Relaxed structures: La4CoBi2

Films of La4CoBi2 with (100) faces were cut to different thicknesses. Each has the bulk's composition, and bare surfaces. Indices refer to the conventional cell of the ordered crystal (I4/mmm). The in-plane lattice was held at the bulk's, and all atoms relaxed.

The (100) surface of La4CoBi2 (I4/mmm), 5.0 Å film, relaxed in r2SCAN:
14
Lattice="17.9582 0 0 0 5.0127 0 0 0 15.4777" pbc="T T F"
La 0 0 6.304
La 8.979 0 6.335
Co 8.979 2.506 6.582
Bi 2.511 2.506 6.705
La 6.046 2.506 6.732
La 11.913 2.506 6.732
Bi 15.447 2.506 6.705
La 2.934 0 8.746
La 15.025 0 8.746
Bi 6.468 0 8.773
Bi 11.49 0 8.773
Co 0 0 8.896
La 0 2.506 9.142
La 8.979 2.506 9.173

The (100) surface of La4CoBi2 (I4/mmm), 5.0 Å film, relaxed in PBEsol:
14
Lattice="17.6227 0 0 0 4.9554 0 0 0 15.4777" pbc="T T F"
La 0 0 6.305
La 8.811 0 6.365
Co 8.811 2.478 6.596
Bi 2.445 2.478 6.713
La 5.912 2.478 6.735
La 11.71 2.478 6.735
Bi 15.178 2.478 6.713
La 2.899 0 8.743
La 14.724 0 8.743
Bi 6.366 0 8.765
Bi 11.256 0 8.765
Co 0 0 8.882
La 0 2.478 9.112
La 8.811 2.478 9.173

The (100) surface of La4CoBi2 (I4/mmm), 7.4 Å film, relaxed in r2SCAN:
21
Lattice="17.9582 0 0 0 5.0127 0 0 0 17.9554" pbc="T T F"
La 0 0 6.12
La 8.979 0 6.317
Bi 2.47 2.506 6.52
Bi 15.488 2.506 6.52
Co 8.979 2.506 6.576
La 5.803 2.506 6.839
La 12.156 2.506 6.839
Co 0 0 8.978
La 2.78 0 8.978
Bi 6.418 0 8.978
Bi 11.54 0 8.978
La 15.179 0 8.978
La 0 2.506 8.978
La 8.979 2.506 8.978
La 5.803 2.506 11.116
La 12.156 2.506 11.116
Bi 2.47 2.506 11.436
Co 8.979 2.506 11.379
Bi 15.488 2.506 11.436
La 8.979 0 11.639
La 0 0 11.836

The (100) surface of La4CoBi2 (I4/mmm), 7.4 Å film, relaxed in PBEsol:
21
Lattice="17.6227 0 0 0 4.9554 0 0 0 17.9554" pbc="T T F"
La 0 0 6.204
La 8.811 0 6.34
Bi 2.423 2.478 6.568
Co 8.811 2.478 6.579
Bi 15.2 2.478 6.568
La 5.724 2.478 6.882
La 11.899 2.478 6.882
Co 0 0 8.978
La 2.837 0 8.978
Bi 6.367 0 8.978
Bi 11.256 0 8.978
La 14.786 0 8.978
La 0 2.478 8.978
La 8.811 2.478 8.978
La 5.724 2.478 11.074
La 11.899 2.478 11.074
Bi 2.423 2.478 11.387
Co 8.811 2.478 11.377
Bi 15.2 2.478 11.387
La 8.811 0 11.615
La 0 0 11.752

The (100) surface of La4CoBi2 (I4/mmm), 9.9 Å film, relaxed in r2SCAN:
28
Lattice="17.9582 0 0 0 5.0127 0 0 0 20.4331" pbc="T T F"
La 8.979 0 6.138
La 0 0 6.39
Co 8.979 2.506 6.401
Bi 2.479 2.506 6.707
La 5.776 2.506 6.745
La 12.183 2.506 6.745
Bi 15.479 2.506 6.707
La 8.979 2.506 8.73
Bi 6.4 0 8.823
Bi 11.558 0 8.823
Co 0 0 9.099
La 2.938 0 9.08
La 15.02 0 9.08
La 0 2.506 9.108
La 8.979 0 11.325
Co 8.979 2.506 11.334
La 6.041 2.506 11.353
La 11.917 2.506 11.353
Bi 2.579 2.506 11.61
Bi 15.379 2.506 11.61
La 0 0 11.703
La 3.204 0 13.688
Bi 6.5 0 13.726
Bi 11.458 0 13.726
La 14.755 0 13.688
Co 0 0 14.032
La 8.979 2.506 14.043
La 0 2.506 14.296

The (100) surface of La4CoBi2 (I4/mmm), 9.9 Å film, relaxed in PBEsol:
28
Lattice="17.6227 0 0 0 4.9554 0 0 0 20.4331" pbc="T T F"
La 8.811 0 6.206
La 0 0 6.397
Co 8.811 2.478 6.436
Bi 2.413 2.478 6.748
Bi 15.21 2.478 6.748
La 5.674 2.478 6.814
La 11.949 2.478 6.814
La 8.811 2.478 8.775
Bi 6.313 0 8.86
Bi 11.31 0 8.86
Co 0 0 9.099
La 2.91 0 9.123
La 14.713 0 9.123
La 0 2.478 9.119
La 8.811 0 11.314
La 5.901 2.478 11.31
Co 8.811 2.478 11.334
La 11.721 2.478 11.31
Bi 2.498 2.478 11.573
Bi 15.124 2.478 11.573
La 0 0 11.658
La 3.138 0 13.619
La 14.485 0 13.619
Bi 6.398 0 13.685
Bi 11.224 0 13.685
Co 0 0 13.997
La 8.811 2.478 14.037
La 0 2.478 14.227

The (100) surface of La4CoBi2 (I4/mmm), 12.4 Å film, relaxed in r2SCAN:
35
Lattice="17.9582 0 0 0 5.0127 0 0 0 22.9108" pbc="T T F"
La 0 0 6.25
La 8.979 0 6.218
Co 8.979 2.506 6.522
Bi 2.523 2.506 6.587
Bi 15.435 2.506 6.587
La 5.822 2.506 6.827
La 12.136 2.506 6.827
Co 0 0 8.9
La 8.979 2.506 8.864
La 2.96 0 8.955
Bi 6.423 0 8.962
Bi 11.535 0 8.962
La 14.998 0 8.955
La 0 2.506 8.976
La 0 0 11.455
La 8.979 0 11.455
Bi 2.571 2.506 11.455
La 5.98 2.506 11.455
Co 8.979 2.506 11.455
La 11.978 2.506 11.455
Bi 15.387 2.506 11.455
Bi 6.423 0 13.949
Bi 11.535 0 13.949
La 0 2.506 13.935
Co 0 0 14.011
La 2.96 0 13.956
La 14.998 0 13.956
La 8.979 2.506 14.046
La 5.822 2.506 16.084
La 12.136 2.506 16.084
Bi 2.523 2.506 16.324
Bi 15.435 2.506 16.324
Co 8.979 2.506 16.388
La 0 0 16.661
La 8.979 0 16.693

The (100) surface of La4CoBi2 (I4/mmm), 12.4 Å film, relaxed in PBEsol:
35
Lattice="17.6227 0 0 0 4.9554 0 0 0 22.9108" pbc="T T F"
La 0 0 6.291
La 8.811 0 6.306
Co 8.811 2.478 6.563
Bi 2.452 2.478 6.663
Bi 15.17 2.478 6.663
La 5.71 2.478 6.919
La 11.913 2.478 6.919
Co 0 0 8.916
La 8.811 2.478 8.905
La 2.935 0 9.023
Bi 6.332 0 9.007
Bi 11.291 0 9.007
La 14.688 0 9.023
La 0 2.478 9.021
La 0 0 11.455
La 8.811 0 11.455
Bi 2.51 2.478 11.455
La 5.86 2.478 11.455
Co 8.811 2.478 11.455
La 11.763 2.478 11.455
Bi 15.113 2.478 11.455
La 2.935 0 13.888
Bi 6.332 0 13.904
Bi 11.291 0 13.904
La 14.688 0 13.888
La 0 2.478 13.89
Co 0 0 13.995
La 8.811 2.478 14.006
La 5.71 2.478 15.992
La 11.913 2.478 15.992
Bi 2.452 2.478 16.248
Bi 15.17 2.478 16.248
Co 8.811 2.478 16.348
La 0 0 16.619
La 8.811 0 16.605
